Relaxed structures: TaMoN2

The amount of C in TaMoN2 was varied, by putting it in place of one N atom (site 4 of 4) in cells of 32 and 8 atoms. In each cell the atoms and the lattice relaxed.

C substituting for N (site 4 of 4) in TaMoN2 (P3m1), 6.25% C, relaxed in r2SCAN (VASP) (doubtful: the cells may differ in a second way, such as a distortion that only some of them made, so their differences needn't come from the stated change):
{"group": "P3m1", "cell": {"a": 5.799, "c": 11.511}, "sites": [["C", "1a", 0, 0, 0.8736], ["Mo", "1b", "1/3", "2/3", 0.2539], ["Mo", "1b", "1/3", "2/3", 0.4992], ["Mo", "3d", 0.3321, 0.1661, 0.2534], ["Mo", "3d", 0.3519, 0.176, 0.4989], ["N", "1a", 0, 0, 0.6185], ["N", "1c", "2/3", "1/3", 0.1351], ["N", "1c", "2/3", "1/3", 0.3674], ["N", "3d", 0.0004, 0.5002, 0.6239], ["N", "3d", 0.1659, 0.3319, 0.3717], ["N", "3d", 0.1667, 0.3334, 0.1327], ["N", "3d", 0.5005, 0.001, 0.8713], ["Ta", "1b", "1/3", "2/3", 0.0013], ["Ta", "1b", "1/3", "2/3", 0.7477], ["Ta", "3d", 0.3318, 0.1659, 0.7479], ["Ta", "3d", 0.3321, 0.166, 0.0013]]}

C substituting for N (site 4 of 4) in TaMoN2 (P3m1), 6.25% C, relaxed in PBEsol (VASP) (doubtful: the cells may differ in a second way, such as a distortion that only some of them made, so their differences needn't come from the stated change):
{"group": "P3m1", "cell": {"a": 5.762, "c": 11.437}, "sites": [["C", "1a", 0, 0, 0.8735], ["Mo", "1b", "1/3", "2/3", 0.2536], ["Mo", "1b", "1/3", "2/3", 0.4986], ["Mo", "3d", 0.3329, 0.1665, 0.2537], ["Mo", "3d", 0.3415, 0.1707, 0.4984], ["N", "1a", 0, 0, 0.6207], ["N", "1c", "2/3", "1/3", 0.1354], ["N", "1c", "2/3", "1/3", 0.37], ["N", "3d", 0.0011, 0.5006, 0.6226], ["N", "3d", 0.1664, 0.3328, 0.3715], ["N", "3d", 0.1666, 0.3332, 0.1331], ["N", "3d", 0.5003, 0.0007, 0.8716], ["Ta", "1b", "1/3", "2/3", 0.0014], ["Ta", "1b", "1/3", "2/3", 0.7473], ["Ta", "3d", 0.3326, 0.1663, 0.7474], ["Ta", "3d", 0.333, 0.1665, 0.0015]]}

C substituting for N (site 4 of 4) in TaMoN2 (P3m1), 25% C, relaxed in r2SCAN (VASP):
8
Lattice="0 2.5318 1.4617 0 -2.5318 1.4617 11.4743 0 0" pbc="T T T"
Ta 0.007 0 0
Mo 2.91 0 0
Mo 5.721 0 0
Ta 8.591 0 0
N 7.106 -0.844 1.462
C 10.041 -0.844 1.462
N 1.544 0.844 1.462
N 4.241 0.844 1.462

C substituting for N (site 4 of 4) in TaMoN2 (P3m1), 25% C, relaxed in PBEsol (VASP):
8
Lattice="0 2.514 1.4514 0 -2.514 1.4514 11.4206 0 0" pbc="T T T"
Ta 0.012 0 0
Mo 2.897 0 0
Mo 5.688 0 0
Ta 8.543 0 0
N 7.069 -0.838 1.451
C 9.988 -0.838 1.451
N 1.544 0.838 1.451
N 4.231 0.838 1.451

C substituting for N (site 4 of 4) in TaMoN2 (P3m1), 25% C, relaxed in PBE (CP2K):
8
Lattice="0 2.5381 1.4654 0 -2.5381 1.4654 11.5042 0 0" pbc="T T T"
Ta 0.004 0 0
Mo 2.909 0 0
Mo 5.74 0 0
Ta 8.617 0 0
N 7.153 -0.846 1.465
C 10.064 -0.846 1.465
N 1.518 0.846 1.465
N 4.26 0.846 1.465
